Pd3Hg4 (Immm)

Pd3Hg4 was derived from Pd3Au4 (Immm) by replacing Au by Hg.

Method
We optimised the atoms and lattice with plane-wave PBEsol in VASP, keeping the symmetry. For comparison we relaxed it with the machine-learned potential MACE-MPA-0.

Computing times, on virtual CPUs of a shared AMD EPYC server
Method | k-points | One run
PBEsol (VASP) | 13×13×13 | 2.9 min on 8 CPUs
MACE-MPA-0 | n/a | under 1 s on 1 CPU
One run is the wall time to compute the 7-atom cell from scratch, at fixed geometry with those k-points, plus any analysis of its bands, orbitals and charges, which differs between methods.

A machine-learned potential finds that this structure, once disturbed, distorts and gains at least 19 meV per atom. The density of states is a broadened average over interpolated bands, and can be 20% or more from the value at the Fermi level itself.

Structure
data_Pd3Hg4
_symmetry_space_group_name_H-M 'Immm'
_symmetry_Int_Tables_number 71
_cell_length_a 3.038
_cell_length_b 3.668
_cell_length_c 22.302
_cell_angle_alpha 90
_cell_angle_beta 90
_cell_angle_gamma 90
loop_
_atom_site_label
_atom_site_fract_x
_atom_site_fract_y
_atom_site_fract_z
Pd1 0 0 0
Pd2 0 0 0.1369
Hg1 0 0 0.2928
Hg2 0 0 0.4313

Stability
At 0 K, MACE-MPA-0 finds no imaginary vibration in a supercell of 56 atoms.

Properties
Property | Method and value
Formation energy (eV/atom) | PBEsol gives −0.164, MACE-MPA-0 gives −0.105
Volume per atom (Å³) | PBEsol gives 17.75, MACE-MPA-0 gives 18.86
Bulk modulus (GPa) | MACE-MPA-0 gives 84
Density of states at E_F (states/eV per atom) | PBEsol gives 0.32

It has no band gap in PBEsol.